Relaxed structures: MgYSc2Cu4

In MgYSc2Cu4, one Cu atom in 16 (11-fold site) was replaced by Fe, Zn or Ag. All runs used one cell of 32 atoms, in which the atoms and the lattice relaxed.

MgYSc2Cu4 (R-3m), relaxed in r2SCAN:
{"group": "R-3m", "cell": {"a": 4.554, "c": 23.537}, "sites": [["Cu", "6c", 0, 0, 0.1235], ["Cu", "6c", 0, 0, 0.3884], ["Mg", "3b", 0, 0, 0.5], ["Sc", "6c", 0, 0, 0.2429], ["Y", "3a", 0, 0, 0]]}

MgYSc2Cu4 (R-3m), relaxed in HSE06:
{"group": "R-3m", "cell": {"a": 4.611, "c": 23.579}, "sites": [["Cu", "6c", 0, 0, 0.124], ["Cu", "6c", 0, 0, 0.3864], ["Mg", "3b", 0, 0, 0.5], ["Sc", "6c", 0, 0, 0.2437], ["Y", "3a", 0, 0, 0]]}

Fe substituting for Cu (11-fold site) in MgYSc2Cu4 (R-3m), 1 in 16, relaxed in r2SCAN:
{"group": "R3m", "cell": {"a": 9.12, "c": 23.183}, "sites": [["Cu", "3a", 0, 0, 0.3773], ["Cu", "3a", 0, 0, 0.6254], ["Cu", "3a", 0, 0, 0.8932], ["Cu", "9b", 0.0024, 0.5012, 0.375], ["Cu", "9b", 0.0036, 0.5018, 0.1115], ["Cu", "9b", 0.005, 0.5025, 0.6243], ["Cu", "9b", 0.008, 0.504, 0.8815], ["Fe", "3a", 0, 0, 0.1266], ["Mg", "3a", 0, 0, 0.0049], ["Mg", "9b", 0.0041, 0.5021, 0.9985], ["Sc", "3a", 0, 0, 0.2536], ["Sc", "3a", 0, 0, 0.7435], ["Sc", "9b", 0.002, 0.501, 0.256], ["Sc", "9b", 0.0125, 0.5062, 0.7459], ["Y", "3a", 0, 0, 0.4995], ["Y", "9b", 0.0026, 0.5013, 0.4993]]}

Fe substituting for Cu (11-fold site) in MgYSc2Cu4 (R-3m), 1 in 16, relaxed in PBEsol (doubtful: the result may have an error that comes from the set-up or the analysis):
{"group": "R3m", "cell": {"a": 9.076, "c": 22.788}, "sites": [["Cu", "3a", 0, 0, 0.1132], ["Cu", "3a", 0, 0, 0.3736], ["Cu", "3a", 0, 0, 0.6226], ["Cu", "9b", 0.1685, 0.3371, 0.2183], ["Cu", "9b", 0.1686, 0.3372, 0.7089], ["Cu", "9b", 0.1686, 0.3373, 0.9596], ["Cu", "9b", 0.1694, 0.3388, 0.4522], ["Fe", "3a", 0, 0, 0.8722], ["Mg", "3a", 0, 0, 0.9971], ["Mg", "9b", 0.1682, 0.3364, 0.334], ["Sc", "3a", 0, 0, 0.2536], ["Sc", "3a", 0, 0, 0.746], ["Sc", "9b", 0.1671, 0.3343, 0.079], ["Sc", "9b", 0.1731, 0.3462, 0.5874], ["Y", "3a", 0, 0, 0.5001], ["Y", "9b", 0.0034, 0.5017, 0.5011]]}

Fe substituting for Cu (11-fold site) in MgYSc2Cu4 (R-3m), 1 in 16, relaxed in HSE06:
{"group": "R3m", "cell": {"a": 9.23, "c": 23.239}, "sites": [["Cu", "3a", 0, 0, 0.1079], ["Cu", "3a", 0, 0, 0.3749], ["Cu", "3a", 0, 0, 0.6237], ["Cu", "9b", 0.0003, 0.5001, 0.6244], ["Cu", "9b", 0.1683, 0.3367, 0.22], ["Cu", "9b", 0.1687, 0.3375, 0.7086], ["Cu", "9b", 0.1708, 0.3417, 0.4539], ["Fe", "3a", 0, 0, 0.8743], ["Mg", "3a", 0, 0, 0.995], ["Mg", "9b", 0.1687, 0.3374, 0.3346], ["Sc", "3a", 0, 0, 0.2564], ["Sc", "3a", 0, 0, 0.7485], ["Sc", "9b", 0.1676, 0.3351, 0.0777], ["Sc", "9b", 0.1738, 0.3476, 0.5864], ["Y", "3a", 0, 0, 0.5006], ["Y", "9b", 0.1679, 0.3357, 0.8339]]}

Zn substituting for Cu (11-fold site) in MgYSc2Cu4 (R-3m), 1 in 16, relaxed in r2SCAN:
32
Lattice="-9.1303 -0.0005 -0.0022 4.5656 7.9068 0.0022 4.5634 2.6347 -7.8559" pbc="T T T"
Y 2.289 6.605 -7.825
Zn 6.84 9.233 -6.848
Cu -0.002 5.282 -6.51
Cu 4.542 5.278 -6.438
Cu 2.266 9.22 -6.438
Sc 2.264 3.97 -5.741
Sc -0.006 7.901 -5.741
Sc 4.545 7.907 -5.716
Sc -2.293 3.96 -5.587
Cu -4.574 2.643 -4.953
Cu -0.019 2.638 -4.959
Cu -2.301 6.589 -4.959
Cu 2.275 6.597 -4.927
Mg 6.841 9.233 -4.061
Mg 0.019 5.295 -3.887
Mg -2.304 1.288 -3.844
Mg 4.518 5.286 -3.842
Cu 2.264 3.923 -2.907
Cu -2.292 3.96 -2.863
Cu -0.046 7.925 -2.907
Cu 4.582 7.929 -2.903
Sc -0.039 2.65 -2.175
Sc -2.3 6.567 -2.175
Sc -4.554 2.654 -2.145
Sc 2.272 6.595 -2.063
Cu -6.86 1.323 -1.54
Cu 0.024 5.297 -1.225
Cu -2.301 1.272 -1.143
Cu -4.625 5.297 -1.143
Y -9 0.087 -0.004
Y -4.722 0.063 -0.011
Y -6.883 3.804 -0.011

Zn substituting for Cu (11-fold site) in MgYSc2Cu4 (R-3m), 1 in 16, relaxed in PBEsol (doubtful: the result may have an error that comes from the set-up or the analysis):
32
Lattice="-9.0872 -0.0008 -0.0005 4.5443 7.8694 0.0005 4.5435 2.6232 -7.7154" pbc="T T T"
Y 2.275 6.572 -7.696
Zn 6.81 9.19 -6.817
Cu 0.02 5.27 -6.439
Cu 4.503 5.261 -6.377
Cu 2.254 9.156 -6.377
Sc 2.254 3.943 -5.656
Sc -0.012 7.868 -5.656
Sc 4.53 7.874 -5.647
Sc -2.281 3.942 -5.526
Cu 2.265 6.566 -4.861
Cu -4.542 2.636 -4.847
Cu -0.028 2.629 -4.846
Cu -2.291 6.549 -4.846
Mg 6.808 9.189 -4.014
Mg -2.29 1.284 -3.77
Mg 0.018 5.269 -3.805
Mg 4.5 5.263 -3.769
Cu -2.281 3.942 -2.858
Cu 2.255 3.886 -2.859
Cu -0.061 7.897 -2.859
Cu 4.58 7.903 -2.866
Sc -4.523 2.647 -2.08
Sc -0.047 2.643 -2.099
Sc -2.288 6.525 -2.099
Sc 2.263 6.565 -2.046
Cu -6.827 1.317 -1.5
Cu 0.057 5.291 -1.098
Cu -2.293 1.233 -1.03
Cu -4.632 5.286 -1.03
Y -8.95 0.091 -0.003
Y -4.708 0.072 -0.006
Y -6.845 3.774 -0.006

Zn substituting for Cu (11-fold site) in MgYSc2Cu4 (R-3m), 1 in 16, relaxed in HSE06:
32
Lattice="-9.2352 0.0006 0.0002 4.6171 7.9982 -0.0002 4.6176 2.666 -7.8896" pbc="T T T"
Y 2.316 6.682 -7.864
Zn 6.917 9.339 -6.855
Cu 0.002 5.346 -6.587
Cu 4.594 5.339 -6.507
Cu 2.292 9.327 -6.507
Sc 2.291 4.019 -5.775
Sc -0.003 7.993 -5.775
Sc 4.596 7.999 -5.752
Sc -2.316 4.008 -5.636
Cu -4.632 2.671 -4.969
Cu -0.009 2.665 -4.975
Cu -2.326 6.678 -4.975
Cu 2.302 6.674 -4.946
Mg 6.921 9.341 -4.047
Mg -2.33 1.309 -3.87
Mg 4.574 5.345 -3.87
Mg 0.015 5.354 -3.914
Cu -2.321 4.006 -2.887
Cu 2.289 3.975 -2.924
Cu -0.042 8.013 -2.924
Cu 4.629 8.018 -2.92
Sc -0.037 2.679 -2.166
Sc -2.327 6.646 -2.166
Sc -4.61 2.684 -2.134
Sc 2.298 6.672 -2.074
Cu -6.94 1.339 -1.489
Cu 0.023 5.359 -1.212
Cu -2.328 1.293 -1.128
Cu -4.674 5.356 -1.128
Y -9.127 0.076 0.001
Y -4.753 0.051 -0.007
Y -6.961 3.876 -0.007

Ag substituting for Cu (11-fold site) in MgYSc2Cu4 (R-3m), 1 in 16, relaxed in r2SCAN:
{"group": "R3m", "cell": {"a": 9.134, "c": 23.663}, "sites": [["Ag", "3a", 0, 0, 0.1285], ["Cu", "3a", 0, 0, 0.3768], ["Cu", "3a", 0, 0, 0.6224], ["Cu", "3a", 0, 0, 0.9007], ["Cu", "9b", 0.0015, 0.5008, 0.1072], ["Cu", "9b", 0.0034, 0.5017, 0.3766], ["Cu", "9b", 0.0061, 0.503, 0.6237], ["Cu", "9b", 0.0073, 0.5036, 0.8832], ["Mg", "3a", 0, 0, 0.0071], ["Mg", "9b", 0.0044, 0.5022, 0.9971], ["Sc", "3a", 0, 0, 0.2563], ["Sc", "3a", 0, 0, 0.737], ["Sc", "9b", 0.0049, 0.5025, 0.2589], ["Sc", "9b", 0.1681, 0.3362, 0.0765], ["Y", "3a", 0, 0, 0.4991], ["Y", "9b", 0.0249, 0.5124, 0.5009]]}

Ag substituting for Cu (11-fold site) in MgYSc2Cu4 (R-3m), 1 in 16, relaxed in PBEsol (doubtful: the result may have an error that comes from the set-up or the analysis):
{"group": "R3m", "cell": {"a": 9.089, "c": 23.248}, "sites": [["Ag", "3a", 0, 0, 0.1309], ["Cu", "3a", 0, 0, 0.3776], ["Cu", "3a", 0, 0, 0.6238], ["Cu", "3a", 0, 0, 0.9002], ["Cu", "9b", 0.0038, 0.5019, 0.1093], ["Cu", "9b", 0.0038, 0.5019, 0.376], ["Cu", "9b", 0.008, 0.504, 0.6239], ["Cu", "9b", 0.0103, 0.5051, 0.8798], ["Mg", "3a", 0, 0, 0.0079], ["Mg", "9b", 0.0041, 0.502, 0.9969], ["Sc", "3a", 0, 0, 0.257], ["Sc", "3a", 0, 0, 0.7384], ["Sc", "9b", 0.0059, 0.503, 0.2575], ["Sc", "9b", 0.1677, 0.3354, 0.0774], ["Y", "3a", 0, 0, 0.4995], ["Y", "9b", 0.0258, 0.5129, 0.5008]]}

Ag substituting for Cu (11-fold site) in MgYSc2Cu4 (R-3m), 1 in 16, relaxed in HSE06:
{"group": "R3m", "cell": {"a": 9.237, "c": 23.774}, "sites": [["Ag", "3a", 0, 0, 0.3733], ["Cu", "3a", 0, 0, 0.1236], ["Cu", "3a", 0, 0, 0.601], ["Cu", "3a", 0, 0, 0.8773], ["Cu", "9b", 0.1675, 0.335, 0.7244], ["Cu", "9b", 0.1679, 0.3359, 0.4568], ["Cu", "9b", 0.1691, 0.3382, 0.2095], ["Cu", "9b", 0.1697, 0.3393, 0.9508], ["Mg", "3a", 0, 0, 0.4941], ["Mg", "9b", 0.1687, 0.3374, 0.8358], ["Sc", "3a", 0, 0, 0.2444], ["Sc", "3a", 0, 0, 0.7619], ["Sc", "9b", 0.0034, 0.5017, 0.7563], ["Sc", "9b", 0.169, 0.3379, 0.5752], ["Y", "3a", 0, 0, 0.0008], ["Y", "9b", 0.1773, 0.3546, 0.3324]]}
